Relaxed structures: Sn3N4

A uniaxial stress strained Sn3N4 along [0001]. Positive strain is tensile. The atoms and the rest of the lattice relaxed, so that the only stress is the imposed one.

Sn3N4 (P63/m), -0.75% uniaxial strain along [0001], relaxed in PBE:
{"group": "P6_3/m", "cell": {"a": 8.956, "c": 3.446}, "sites": [["N", "2d", "1/3", "2/3", 0.75], ["N", "6h", 0.0163, 0.3298, 0.25], ["Sn", "6h", 0.1598, 0.4076, 0.75]]}

Sn3N4 (P63/m), +0.75% uniaxial strain along [0001], relaxed in PBE:
{"group": "P6_3/m", "cell": {"a": 8.92, "c": 3.498}, "sites": [["N", "2d", "1/3", "2/3", 0.75], ["N", "6h", 0.0182, 0.3298, 0.25], ["Sn", "6h", 0.1593, 0.4065, 0.75]]}

Sn3N4 (P63/m), +1.5% uniaxial strain along [0001], other dimensions held, relaxed in PBE:
{"group": "P6_3/m", "cell": {"a": 8.938, "c": 3.524}, "sites": [["N", "2d", "1/3", "2/3", 0.75], ["N", "6h", 0.0205, 0.3301, 0.25], ["Sn", "6h", 0.1609, 0.406, 0.75]]}
